Relaxed structures: TiAu

In TiAu, every Ti atom was replaced by Mg or Ga. Each began in the structure of TiAu, and the atoms and the lattice relaxed within its symmetry.

MgAu (P4/nmm), unstable to distortion according to a learned potential, relaxed in r2SCAN (our DFT code):
{"group": "P4/nmm", "origin": 2, "cell": {"a": 3.589, "c": 5.709}, "sites": [["Au", "2c", 0.25, 0.25, 0.3414], ["Mg", "2c", 0.25, 0.25, 0.8404]]}

MgAu (P4/nmm), unstable to distortion according to a learned potential, relaxed in PBEsol (our DFT code):
{"group": "P4/nmm", "origin": 2, "cell": {"a": 3.559, "c": 5.7}, "sites": [["Au", "2c", 0.25, 0.25, 0.347], ["Mg", "2c", 0.25, 0.25, 0.8423]]}

MgAu (P4/nmm), unstable to distortion according to a learned potential, relaxed in LDA (GPAW):
{"group": "P4/nmm", "origin": 2, "cell": {"a": 3.526, "c": 5.626}, "sites": [["Au", "2c", 0.25, 0.25, 0.3448], ["Mg", "2c", 0.25, 0.25, 0.842]]}

MgAu (P4/nmm), unstable to distortion according to a learned potential, relaxed in SCAN (VASP):
{"group": "P4/nmm", "origin": 2, "cell": {"a": 3.569, "c": 5.628}, "sites": [["Au", "2c", 0.25, 0.25, 0.34], ["Mg", "2c", 0.25, 0.25, 0.8383]]}

GaAu (P4/nmm), relaxed in r2SCAN (our DFT code):
{"group": "P4/nmm", "origin": 2, "cell": {"a": 3.668, "c": 5.221}, "sites": [["Au", "2c", 0.25, 0.25, 0.328], ["Ga", "2c", 0.25, 0.25, 0.8341]]}

GaAu (P4/nmm), relaxed in PBEsol (our DFT code):
{"group": "P4/nmm", "origin": 2, "cell": {"a": 3.608, "c": 5.23}, "sites": [["Au", "2c", 0.25, 0.25, 0.3364], ["Ga", "2c", 0.25, 0.25, 0.8409]]}

GaAu (P4/nmm), relaxed in LDA (GPAW):
{"group": "P4/nmm", "origin": 2, "cell": {"a": 3.586, "c": 5.201}, "sites": [["Au", "2c", 0.25, 0.25, 0.3344], ["Ga", "2c", 0.25, 0.25, 0.8397]]}

GaAu (P4/nmm), relaxed in SCAN (VASP):
{"group": "P4/nmm", "origin": 2, "cell": {"a": 3.641, "c": 5.142}, "sites": [["Au", "2c", 0.25, 0.25, 0.3259], ["Ga", "2c", 0.25, 0.25, 0.8331]]}

MgAu (P4/nmm), held on the lattice of TiAu, relaxed in r2SCAN (our DFT code):
{"group": "P4/nmm", "origin": 2, "cell": {"a": 3.325, "c": 6.087}, "sites": [["Au", "2c", 0.25, 0.25, 0.3521], ["Mg", "2c", 0.25, 0.25, 0.8488]]}

MgAu (P4/nmm), held on the lattice of TiAu, relaxed in PBEsol (our DFT code):
{"group": "P4/nmm", "origin": 2, "cell": {"a": 3.306, "c": 6.01}, "sites": [["Au", "2c", 0.25, 0.25, 0.3548], ["Mg", "2c", 0.25, 0.25, 0.8503]]}

MgAu (P4/nmm), held on the lattice of TiAu, relaxed in LDA (GPAW):
{"group": "P4/nmm", "origin": 2, "cell": {"a": 3.287, "c": 5.965}, "sites": [["Au", "2c", 0.25, 0.25, 0.3517], ["Mg", "2c", 0.25, 0.25, 0.8503]]}

MgAu (P4/nmm), held on the lattice of TiAu, relaxed in SCAN (VASP):
{"group": "P4/nmm", "origin": 2, "cell": {"a": 3.326, "c": 5.968}, "sites": [["Au", "2c", 0.25, 0.25, 0.3501], ["Mg", "2c", 0.25, 0.25, 0.8469]]}
